Relaxed structures: Ni2Fe2Co3

In Ni2Fe2Co3, a fraction x of the Co atoms was replaced by Pd. Every composition used one cell of 14 atoms with 6 of these sites, and the atoms and the lattice relaxed.

Ni2Fe2Co3 (Cm), spin-polarized, relaxed in PBEsol:
{"group": "Cm", "cell": {"a": 4.265, "b": 2.464, "c": 14.184, "beta": 95.79}, "sites": [["Co", "2a", 0.0725, 0.5, 0.7169], ["Co", "2a", 0.1429, 0, 0.4291], ["Co", "2a", 0.2858, 0, 0.8568], ["Fe", "2a", 0.3575, 0.5, 0.5723], ["Fe", "2a", 0.428, 0, 0.2844], ["Ni", "2a", 0.2137, 0.5, 0.1421], ["Ni", "2a", 0.4995, 0.5, 0.9984]]}

Ni2Fe2Pd3 (Cm), spin-polarized, relaxed in PBEsol:
{"group": "Cm", "cell": {"a": 4.568, "b": 2.638, "c": 14.836, "beta": 95.94}, "sites": [["Fe", "2a", 0.075, 0.5, 0.7258], ["Fe", "2a", 0.1449, 0, 0.4323], ["Ni", "2a", 0.2849, 0, 0.8565], ["Ni", "2a", 0.4953, 0.5, 0.9869], ["Pd", "2a", 0.2096, 0.5, 0.1295], ["Pd", "2a", 0.36, 0.5, 0.5792], ["Pd", "2a", 0.4303, 0, 0.2897]]}
